Crystal record: Mg6CrNi3O12 (R32)

The starting structure is that of Ca6FeCo3O12 (C2), with Fe replaced by Cr, Ca replaced by Mg, and Co replaced by Ni.

Method
VASP relaxed the atoms and the lattice in PBE+U, with PBE PAW potentials (O, Mg, Cr_pv, Ni_pv), a 520 eV cutoff, Gaussian smearing of 0.05 eV, U = 3.7 eV on Cr d, U = 6.2 eV on Ni d and 4×4×4 k-points along the computed cell's own vectors. r2SCAN was run once at that geometry, with no U, from the same starting spins. Its potential for Cr has the 3p shell in the core. The spins are collinear and spin–orbit coupling is left out, so no moment has an orbital part. An atom's moment is the part within a sphere round it, so the atoms' moments needn't add up to the cell's. In a test, such moments on V to Ni lay typically 0.2 to 0.4 μB from measured ordered moments. In a test, a search of spin orders like the one below ended with antiparallel spins for three in four known antiferromagnets, and with parallel ones for seven in eight ferromagnets.

Computing times, on virtual CPUs of a shared Intel Xeon server
Method | k-points | Work | Runs | Total CPU time
PBE+U (VASP) | 4×4×4 | 1 cell of 22 atoms, relaxed | 11 | 5 h
r2SCAN (VASP) | 4×4×4 | 1 cell of 22 atoms, fixed geometry | 1 | 27 min
A total includes any relaxation, mostly from another method's geometry, and further runs for band edges, spin states, other properties or references, whose cells and meshes can differ.

A machine-learned potential finds that the relaxed structure, once disturbed, distorts and gains about 30 meV per atom or more. In a metal, r2SCAN tends to overstate moments. The PBE+U formation energy is against the pure elements, each relaxed by the same method but with no U on Cr or Ni. It includes the fitted corrections of Wang et al. (2021) that the Materials Project uses: −0.687 eV for each O, −1.999 eV for each Cr and −2.541 eV for each Ni. In a test on known compounds, such values lay typically 0.05 eV per atom from measured enthalpies, and over 0.18 in one case of ten. It doesn't show whether the crystal is stable against other compounds.

Results
Net spin moment of the 22-atom cell: PBE+U gives 2.00 μB, r2SCAN gives 0.94 μB
Formation energy: PBE+U gives −2.055 eV/atom
Volume: PBE+U gives 10.40 Å³ per atom

In PBE+U the state given has antiparallel spins that don't cancel, and no gap or one of under 0.1 eV. Its spins started with sizes of 4 μB on Cr and 1 μB on some of the Ni. The crystal was first relaxed from a start with parallel spins, and one other pattern of signs was then tried at that geometry. That lay 196 meV per atom of Cr or Ni below the first state, so it was relaxed in its turn and is the one given. The first had parallel spins, with a net moment of 4.97 μB for this cell. An order that wasn't tried may lie lower. The relaxation kept the symmetry of the atoms and their starting spins. Any distortions of under 0.02 Å were then averaged out. The crystal started in the space group C2 and ended in R32. That change may belong to this one state at 0 K, and need not be seen in a sample. r2SCAN reached another spin state than PBE+U did.

Structure
The crystal is trigonal (R32). Its 22-atom cell in extended XYZ format, in Å:
22
Lattice="4.2265 -4.4314 -0.0121 4.2265 4.4314 -0.0121 -0.4024 0 6.1106" pbc="T T T"
O 0.841 0.725 1.278
O 4.752 -1.026 1.683
O 5.907 -1.914 5.733
O 6.013 1.942 2.657
O 4.507 1.048 4.649
O 0.566 -0.774 4.283
O 7.484 -0.774 1.804
O 3.544 1.048 1.438
O 2.038 1.942 3.429
O 2.143 -1.914 0.353
O 3.299 -1.026 4.404
O 7.21 0.725 4.808
Mg 4.226 3.744 -0.012
Mg 2.71 -0.764 1.994
Mg 5.34 -0.764 4.093
Mg 5.553 0.753 1.022
Mg 2.497 0.753 5.064
Mg 4.025 -3.722 3.043
Cr 4.025 2.216 3.043
Ni 6.235 -2.216 1.506
Ni 1.816 -2.216 4.58
Ni 4.226 -2.216 -0.012

Spin moments in μB, in the same order of atoms:
PBE+U: −0.13 −0.13 −0.13 −0.09 −0.09 −0.09 −0.09 −0.09 −0.09 −0.13 −0.13 −0.13 0.00 0.00 0.00 0.00 0.00 0.00 2.90 1.12 1.12 −1.76
r2SCAN: −0.05 −0.05 −0.05 0.00 0.00 0.00 0.00 0.00 0.00 −0.05 −0.05 −0.05 0.00 0.00 0.00 0.00 0.00 0.00 2.82 0.01 0.01 −1.63